Relaxed structures: Sc5C3N

Shear strain was applied to Sc5C3N between [0001] and [1-100]. The strain is the decrease of the right angle between them, in hundredths of a radian. Only the atoms relaxed in the strained cells.

Sc5C3N (P63mc), relaxed in SOGGA (VASP):
{"group": "P6_3mc", "cell": {"a": 3.712, "c": 22.906}, "sites": [["C", "2a", 0, 0, 0.0987], ["C", "2a", 0, 0, 0.338], ["C", "2b", "1/3", "2/3", 0.9808], ["N", "2b", "1/3", "2/3", 0.2056], ["Sc", "2a", 0, 0, 0.1908], ["Sc", "2a", 0, 0, 0.4981], ["Sc", "2b", "1/3", "2/3", 0.0943], ["Sc", "2b", "1/3", "2/3", 0.2955], ["Sc", "2b", "1/3", "2/3", 0.89]]}

Sc5C3N (P63mc), relaxed in HSE06 (our DFT code):
{"group": "P6_3mc", "cell": {"a": 3.73, "c": 23.16}, "sites": [["C", "2a", 0, 0, 0.0986], ["C", "2a", 0, 0, 0.3381], ["C", "2b", "1/3", "2/3", 0.98], ["N", "2b", "1/3", "2/3", 0.2074], ["Sc", "2a", 0, 0, 0.1897], ["Sc", "2a", 0, 0, 0.4982], ["Sc", "2b", "1/3", "2/3", 0.0935], ["Sc", "2b", "1/3", "2/3", 0.2957], ["Sc", "2b", "1/3", "2/3", 0.8908]]}

Sc5C3N (P63mc), +1.5% shear strain between [0001] and [1-100], relaxed in r2SCAN (our DFT code):
{"group": "Cm", "cell": {"a": 6.478, "b": 3.74, "c": 23.129, "beta": 90.86}, "sites": [["C", "2a", 0.0031, 0, 0.838], ["C", "2a", 0.0035, 0, 0.338], ["C", "2a", 0.1608, 0.5, 0.9801], ["C", "2a", 0.3272, 0, 0.4801], ["C", "2a", 0.4979, 0.5, 0.5987], ["C", "2a", 0.4983, 0.5, 0.0987], ["N", "2a", 0.1686, 0.5, 0.2067], ["N", "2a", 0.3349, 0, 0.7067], ["Sc", "2a", 0.0008, 0, 0.6902], ["Sc", "2a", 0.0012, 0, 0.1902], ["Sc", "2a", 0.1647, 0.5, 0.0939], ["Sc", "2a", 0.1698, 0.5, 0.2957], ["Sc", "2a", 0.1719, 0.5, 0.8904], ["Sc", "2a", 0.331, 0, 0.5939], ["Sc", "2a", 0.3361, 0, 0.7957], ["Sc", "2a", 0.3394, 0, 0.3904], ["Sc", "2a", 0.4952, 0.5, 0.4983], ["Sc", "2a", 0.4957, 0.5, 0.9983]]}

Sc5C3N (P63mc), +1.5% shear strain between [0001] and [1-100], relaxed in PBEsol (our DFT code):
{"group": "Cm", "cell": {"a": 6.431, "b": 3.713, "c": 22.925, "beta": 90.86}, "sites": [["C", "2a", 0.0046, 0, 0.8378], ["C", "2a", 0.0056, 0, 0.3378], ["C", "2a", 0.1576, 0.5, 0.9805], ["C", "2a", 0.3241, 0, 0.4805], ["C", "2a", 0.4964, 0.5, 0.5987], ["C", "2a", 0.4971, 0.5, 0.0987], ["N", "2a", 0.1687, 0.5, 0.2058], ["N", "2a", 0.3346, 0, 0.7058], ["Sc", "2a", 0.0005, 0, 0.6908], ["Sc", "2a", 0.0013, 0, 0.1908], ["Sc", "2a", 0.1636, 0.5, 0.0945], ["Sc", "2a", 0.1722, 0.5, 0.2955], ["Sc", "2a", 0.1755, 0.5, 0.89], ["Sc", "2a", 0.3295, 0, 0.5945], ["Sc", "2a", 0.338, 0, 0.7955], ["Sc", "2a", 0.3445, 0, 0.39], ["Sc", "2a", 0.4925, 0.5, 0.4983], ["Sc", "2a", 0.4935, 0.5, 0.9983]]}

Sc5C3N (P63mc), +1.5% shear strain between [0001] and [1-100], relaxed in HSE06 (our DFT code):
{"group": "Cm", "cell": {"a": 6.462, "b": 3.731, "c": 23.16, "beta": 90.86}, "sites": [["C", "2a", 0.0026, 0, 0.838], ["C", "2a", 0.0029, 0, 0.338], ["C", "2a", 0.1621, 0.5, 0.9799], ["C", "2a", 0.3285, 0, 0.4799], ["C", "2a", 0.4985, 0.5, 0.5986], ["C", "2a", 0.4988, 0.5, 0.0986], ["N", "2a", 0.1685, 0.5, 0.2073], ["N", "2a", 0.3349, 0, 0.7073], ["Sc", "2a", 0.0008, 0, 0.6898], ["Sc", "2a", 0.0012, 0, 0.1898], ["Sc", "2a", 0.1653, 0.5, 0.0935], ["Sc", "2a", 0.1688, 0.5, 0.2957], ["Sc", "2a", 0.1701, 0.5, 0.8908], ["Sc", "2a", 0.3316, 0, 0.5935], ["Sc", "2a", 0.3351, 0, 0.7957], ["Sc", "2a", 0.3372, 0, 0.3908], ["Sc", "2a", 0.4962, 0.5, 0.4983], ["Sc", "2a", 0.4966, 0.5, 0.9983]]}

Sc5C3N (P63mc), +3% shear strain between [0001] and [1-100], relaxed in r2SCAN (our DFT code):
{"group": "Cm", "cell": {"a": 6.479, "b": 3.74, "c": 23.131, "beta": 91.72}, "sites": [["C", "2a", 0.006, 0, 0.8378], ["C", "2a", 0.0073, 0, 0.3378], ["C", "2a", 0.1556, 0.5, 0.9799], ["C", "2a", 0.3212, 0, 0.4799], ["C", "2a", 0.4955, 0.5, 0.5987], ["C", "2a", 0.4971, 0.5, 0.0987], ["N", "2a", 0.1708, 0.5, 0.2065], ["N", "2a", 0.336, 0, 0.7066], ["Sc", "2a", 0.0012, 0, 0.6903], ["Sc", "2a", 0.0027, 0, 0.1903], ["Sc", "2a", 0.1633, 0.5, 0.0942], ["Sc", "2a", 0.173, 0.5, 0.2957], ["Sc", "2a", 0.176, 0.5, 0.8904], ["Sc", "2a", 0.3285, 0, 0.5942], ["Sc", "2a", 0.3381, 0, 0.7957], ["Sc", "2a", 0.3454, 0, 0.3904], ["Sc", "2a", 0.4901, 0.5, 0.4985], ["Sc", "2a", 0.4921, 0.5, 0.9984]]}

Sc5C3N (P63mc), +3% shear strain between [0001] and [1-100], relaxed in PBEsol (our DFT code):
{"group": "Cm", "cell": {"a": 6.432, "b": 3.713, "c": 22.927, "beta": 91.72}, "sites": [["C", "2a", 0.0072, 0, 0.8375], ["C", "2a", 0.0102, 0, 0.3375], ["C", "2a", 0.153, 0.5, 0.9803], ["C", "2a", 0.3178, 0, 0.4802], ["C", "2a", 0.4934, 0.5, 0.5988], ["C", "2a", 0.4962, 0.5, 0.0987], ["N", "2a", 0.1713, 0.5, 0.2056], ["N", "2a", 0.3351, 0, 0.7056], ["Sc", "2a", 0.0004, 0, 0.691], ["Sc", "2a", 0.0032, 0, 0.1909], ["Sc", "2a", 0.1625, 0.5, 0.0948], ["Sc", "2a", 0.176, 0.5, 0.2955], ["Sc", "2a", 0.1792, 0.5, 0.89], ["Sc", "2a", 0.3264, 0, 0.5948], ["Sc", "2a", 0.3397, 0, 0.7955], ["Sc", "2a", 0.3514, 0, 0.3901], ["Sc", "2a", 0.4869, 0.5, 0.4986], ["Sc", "2a", 0.4903, 0.5, 0.9985]]}

Sc5C3N (P63mc), +3% shear strain between [0001] and [1-100], relaxed in HSE06 (our DFT code):
{"group": "Cm", "cell": {"a": 6.462, "b": 3.731, "c": 23.162, "beta": 91.72}, "sites": [["C", "2a", 0.0054, 0, 0.8378], ["C", "2a", 0.0064, 0, 0.3378], ["C", "2a", 0.1575, 0.5, 0.9798], ["C", "2a", 0.3229, 0, 0.4798], ["C", "2a", 0.4963, 0.5, 0.5987], ["C", "2a", 0.4978, 0.5, 0.0986], ["N", "2a", 0.1708, 0.5, 0.2072], ["N", "2a", 0.336, 0, 0.7072], ["Sc", "2a", 0.0012, 0, 0.6899], ["Sc", "2a", 0.0027, 0, 0.1898], ["Sc", "2a", 0.164, 0.5, 0.0936], ["Sc", "2a", 0.1717, 0.5, 0.2956], ["Sc", "2a", 0.1738, 0.5, 0.8908], ["Sc", "2a", 0.3292, 0, 0.5938], ["Sc", "2a", 0.337, 0, 0.7956], ["Sc", "2a", 0.3423, 0, 0.3909], ["Sc", "2a", 0.4915, 0.5, 0.4984], ["Sc", "2a", 0.4934, 0.5, 0.9984]]}

Sc5C3N (P63mc), +4.5% shear strain between [0001] and [1-100], relaxed in r2SCAN (our DFT code):
{"group": "Cm", "cell": {"a": 6.48, "b": 3.74, "c": 23.134, "beta": 92.58}, "sites": [["C", "2a", 0.0088, 0, 0.8374], ["C", "2a", 0.012, 0, 0.3373], ["C", "2a", 0.1509, 0.5, 0.9797], ["C", "2a", 0.3151, 0, 0.4796], ["C", "2a", 0.4925, 0.5, 0.5988], ["C", "2a", 0.496, 0.5, 0.0987], ["N", "2a", 0.1733, 0.5, 0.2063], ["N", "2a", 0.3365, 0, 0.7064], ["Sc", "2a", 0.0011, 0, 0.6905], ["Sc", "2a", 0.0046, 0, 0.1905], ["Sc", "2a", 0.1621, 0.5, 0.0946], ["Sc", "2a", 0.1768, 0.5, 0.2956], ["Sc", "2a", 0.1794, 0.5, 0.8904], ["Sc", "2a", 0.3254, 0, 0.5946], ["Sc", "2a", 0.3398, 0, 0.7956], ["Sc", "2a", 0.3521, 0, 0.3905], ["Sc", "2a", 0.4845, 0.5, 0.4987], ["Sc", "2a", 0.4889, 0.5, 0.9987]]}

Sc5C3N (P63mc), +4.5% shear strain between [0001] and [1-100], relaxed in PBEsol (our DFT code):
{"group": "Cm", "cell": {"a": 6.432, "b": 3.713, "c": 22.93, "beta": 92.58}, "sites": [["C", "2a", 0.0092, 0, 0.8371], ["C", "2a", 0.0166, 0, 0.3369], ["C", "2a", 0.1493, 0.5, 0.98], ["C", "2a", 0.31, 0, 0.4797], ["C", "2a", 0.4886, 0.5, 0.5989], ["C", "2a", 0.4963, 0.5, 0.0988], ["N", "2a", 0.1752, 0.5, 0.2053], ["N", "2a", 0.3341, 0, 0.7054], ["Sc", "2a", 0.0065, 0, 0.1911], ["Sc", "2a", 0.1624, 0.5, 0.0952], ["Sc", "2a", 0.1816, 0.5, 0.2954], ["Sc", "2a", 0.1821, 0.5, 0.8901], ["Sc", "2a", 0.3215, 0, 0.5953], ["Sc", "2a", 0.3403, 0, 0.7955], ["Sc", "2a", 0.3605, 0, 0.3902], ["Sc", "2a", 0.4793, 0.5, 0.4989], ["Sc", "2a", 0.488, 0.5, 0.9988], ["Sc", "2a", 0.4988, 0.5, 0.6912]]}

Sc5C3N (P63mc), +4.5% shear strain between [0001] and [1-100], relaxed in SOGGA (VASP):
{"group": "Cm", "cell": {"a": 6.431, "b": 3.712, "c": 22.912, "beta": 92.58}, "sites": [["C", "2a", 0.0093, 0, 0.8371], ["C", "2a", 0.0187, 0, 0.3368], ["C", "2a", 0.1493, 0.5, 0.9802], ["C", "2a", 0.3078, 0, 0.4798], ["C", "2a", 0.4868, 0.5, 0.5989], ["C", "2a", 0.4968, 0.5, 0.0988], ["N", "2a", 0.1762, 0.5, 0.205], ["N", "2a", 0.3329, 0, 0.7051], ["Sc", "2a", 0.0074, 0, 0.1913], ["Sc", "2a", 0.163, 0.5, 0.0953], ["Sc", "2a", 0.1825, 0.5, 0.89], ["Sc", "2a", 0.1835, 0.5, 0.2953], ["Sc", "2a", 0.3197, 0, 0.5955], ["Sc", "2a", 0.3401, 0, 0.7954], ["Sc", "2a", 0.3633, 0, 0.3903], ["Sc", "2a", 0.477, 0.5, 0.499], ["Sc", "2a", 0.4881, 0.5, 0.9989], ["Sc", "2a", 0.4976, 0.5, 0.6914]]}

Sc5C3N (P63mc), +4.5% shear strain between [0001] and [1-100], relaxed in HSE06 (our DFT code):
{"group": "Cm", "cell": {"a": 6.463, "b": 3.731, "c": 23.166, "beta": 92.58}, "sites": [["C", "2a", 0.0082, 0, 0.8375], ["C", "2a", 0.0113, 0, 0.3374], ["C", "2a", 0.1526, 0.5, 0.9796], ["C", "2a", 0.3162, 0, 0.4795], ["C", "2a", 0.4931, 0.5, 0.5987], ["C", "2a", 0.4969, 0.5, 0.0987], ["N", "2a", 0.1735, 0.5, 0.207], ["N", "2a", 0.3364, 0, 0.707], ["Sc", "2a", 0.0009, 0, 0.6901], ["Sc", "2a", 0.0048, 0, 0.19], ["Sc", "2a", 0.1629, 0.5, 0.0941], ["Sc", "2a", 0.1759, 0.5, 0.2955], ["Sc", "2a", 0.1775, 0.5, 0.8909], ["Sc", "2a", 0.3259, 0, 0.5941], ["Sc", "2a", 0.3387, 0, 0.7956], ["Sc", "2a", 0.3495, 0, 0.3909], ["Sc", "2a", 0.4855, 0.5, 0.4987], ["Sc", "2a", 0.4901, 0.5, 0.9987]]}
